Tetragonal PdIrAl4 from first principles

PdIrAl4 was modelled from PtCuAl4 (P4/mmm; itself made from Al2Cu by substitution) by replacing Pt by Ag, then replacing Ag by Pd, then replacing Cu by Ir.

How was it computed?
We optimised the atoms and lattice with plane-wave PBE in Quantum ESPRESSO, keeping the symmetry. For comparison we relaxed it with the machine-learned potential PET-OMat-S.

Computing times, on virtual CPUs of a shared server
Method | k-points | One run
PBE (Quantum ESPRESSO) | 9×9×7 | 93 s on 2 CPUs
SCAN (VASP) | 9×9×7 | not given
PET-OMat-S | n/a | under 1 s on 1 CPU
One run is the wall time to compute the 6-atom cell from scratch, at fixed geometry with those k-points, plus any analysis of its bands, orbitals and charges, which differs between methods.

A machine-learned potential finds that this structure, once disturbed, distorts and gains at least 14 meV per atom. The density of states is a broadened average over interpolated bands, and can be 20% or more from the value at the Fermi level itself.

Where are the atoms?
The crystal is tetragonal (P4/mmm). Its primitive cell in extended XYZ format, in Å:
6
Lattice="4.3276 0 0 0 4.3276 0 0 0 5.617" pbc="T T T"
Al 2.164 0 1.373
Al 0 2.164 1.373
Al 2.164 0 4.244
Al 0 2.164 4.244
Ir 0 0 0
Pd 0 0 2.808

What is known of its stability?
At 0 K, PET-OMat-S finds it unstable, with imaginary vibration in a supercell of 48 atoms (down to 122i cm⁻¹).

What does the calculation predict?
Property | PBE | PET-OMat-S
Formation energy (eV/atom) | −0.549 | −0.571
Volume per atom (Å³) | 17.53 | 17.52
Bulk modulus (GPa) | n/a | 120
Density of states at E_F (states/eV per atom) | 0.43 | n/a

It has no band gap in PBE.